Relaxed structures: AuTe2I

Shear strain was applied to AuTe2I between [010] and [100]. The strain is the decrease of the right angle between them, in hundredths of a radian. Only the atoms relaxed in the strained cells.

AuTe2I (Pmma), unstable to distortion according to a learned potential, relaxed in PBE (SIESTA):
{"group": "Pmma", "cell": {"a": 12.842, "b": 4.172, "c": 4.845}, "sites": [["Au", "2c", 0, 0, 0.5], ["I", "2e", 0.25, 0, 0.2674], ["Te", "4j", 0.0834, 0.5, 0.8062]]}

AuTe2I (Pmma), +1.5% shear strain between [010] and [100], relaxed in r2SCAN (VASP):
{"group": "P2/c", "cell": {"a": 4.092, "b": 4.805, "c": 12.989, "beta": 90.86}, "sites": [["Au", "2c", 0, 0.5, 0], ["I", "2e", 0, 0.2717, 0.75], ["Te", "4g", 0.4953, 0.1974, 0.4208]]}

AuTe2I (Pmma), +1.5% shear strain between [010] and [100], relaxed in PBEsol (VASP):
{"group": "P2/c", "cell": {"a": 4.074, "b": 4.736, "c": 12.385, "beta": 90.86}, "sites": [["Au", "2c", 0, 0.5, 0], ["I", "2e", 0, 0.2596, 0.75], ["Te", "4g", 0.4952, 0.1982, 0.4161]]}

AuTe2I (Pmma), +1.5% shear strain between [010] and [100], relaxed in PBE (SIESTA):
{"group": "P2/c", "cell": {"a": 4.172, "b": 4.841, "c": 12.854, "beta": 90.86}, "sites": [["Au", "2c", 0, 0.5, 0], ["I", "2e", 0, 0.2675, 0.75], ["Te", "4g", 0.4948, 0.1937, 0.4166]]}

AuTe2I (Pmma), +3% shear strain between [010] and [100], relaxed in r2SCAN (VASP):
{"group": "P2/c", "cell": {"a": 4.092, "b": 4.805, "c": 12.99, "beta": 91.72}, "sites": [["Au", "2c", 0, 0.5, 0], ["I", "2e", 0, 0.2724, 0.75], ["Te", "4g", 0.4906, 0.1975, 0.4207]]}

AuTe2I (Pmma), +3% shear strain between [010] and [100], relaxed in PBEsol (VASP):
{"group": "P2/c", "cell": {"a": 4.074, "b": 4.736, "c": 12.386, "beta": 91.72}, "sites": [["Au", "2c", 0, 0.5, 0], ["I", "2e", 0, 0.2604, 0.75], ["Te", "4g", 0.4904, 0.1983, 0.4161]]}

AuTe2I (Pmma), +3% shear strain between [010] and [100], relaxed in PBE (SIESTA):
{"group": "P2/c", "cell": {"a": 4.173, "b": 4.841, "c": 12.855, "beta": 91.72}, "sites": [["Au", "2c", 0, 0.5, 0], ["I", "2e", 0, 0.2687, 0.75], ["Te", "4g", 0.4897, 0.194, 0.4165]]}

AuTe2I (Pmma), +4.5% shear strain between [010] and [100], relaxed in r2SCAN (VASP):
{"group": "P2/c", "cell": {"a": 4.093, "b": 4.805, "c": 12.992, "beta": 92.58}, "sites": [["Au", "2c", 0, 0.5, 0], ["I", "2e", 0, 0.2738, 0.75], ["Te", "4g", 0.4859, 0.1976, 0.4207]]}

AuTe2I (Pmma), +4.5% shear strain between [010] and [100], relaxed in PBEsol (VASP):
{"group": "P2/c", "cell": {"a": 4.075, "b": 4.736, "c": 12.388, "beta": 92.58}, "sites": [["Au", "2c", 0, 0.5, 0], ["I", "2e", 0, 0.262, 0.75], ["Te", "4g", 0.4857, 0.1985, 0.416]]}

AuTe2I (Pmma), +4.5% shear strain between [010] and [100], relaxed in PBE (SIESTA):
{"group": "P2/c", "cell": {"a": 4.173, "b": 4.841, "c": 12.857, "beta": 92.58}, "sites": [["Au", "2c", 0, 0.5, 0], ["I", "2e", 0, 0.2704, 0.75], ["Te", "4g", 0.4846, 0.1942, 0.4165]]}
